Relaxed structures: PtBi2

Films of PtBi2 with (001) faces were cut to different thicknesses. Each has the bulk's composition, and bare surfaces. The in-plane lattice was held at the bulk's, and all atoms relaxed.

The (001) surface of PtBi2 (Pa-3), 10.1 Å film, relaxed in PBEsol (GPAW):
18
Lattice="6.7147 0 0 0 6.7147 0 0 0 21.4747" pbc="T T F"
Bi 5.681 1.551 6.637
Bi 4.391 4.908 6.637
Pt 3.482 2.631 7.876
Pt 6.59 5.988 7.876
Bi 2.469 0.12 8.087
Bi 0.888 3.477 8.087
Bi 5.761 0.947 9.913
Bi 4.311 4.304 9.913
Pt 3.357 0 10.737
Pt 0 3.357 10.737
Bi 2.404 2.41 11.562
Bi 0.954 5.768 11.562
Bi 5.827 3.238 13.388
Bi 4.245 6.595 13.388
Pt 0.125 0.726 13.599
Pt 3.233 4.084 13.599
Bi 2.323 1.806 14.838
Bi 1.034 5.164 14.838

The (001) surface of PtBi2 (Pa-3), 13.4 Å film, relaxed in PBEsol (GPAW):
24
Lattice="6.7147 0 0 0 6.7147 0 0 0 24.8365" pbc="T T F"
Bi 5.686 2.004 6.631
Bi 4.386 5.361 6.631
Pt 3.471 3.069 7.824
Pt 6.601 6.427 7.824
Bi 2.465 0.566 8.13
Bi 0.893 3.924 8.13
Bi 5.707 1.3 9.895
Bi 4.365 4.657 9.895
Pt 3.293 0.299 10.768
Pt 0.064 3.656 10.768
Bi 2.559 2.834 11.553
Bi 0.799 6.191 11.553
Bi 5.916 2.834 13.283
Bi 4.156 6.191 13.283
Pt 6.65 0.299 14.068
Pt 3.421 3.656 14.068
Bi 2.35 1.3 14.942
Bi 1.007 4.657 14.942
Bi 5.822 0.566 16.706
Bi 4.25 3.924 16.706
Pt 0.114 3.069 17.012
Pt 3.244 6.427 17.012
Bi 2.329 2.004 18.205
Bi 1.028 5.361 18.205
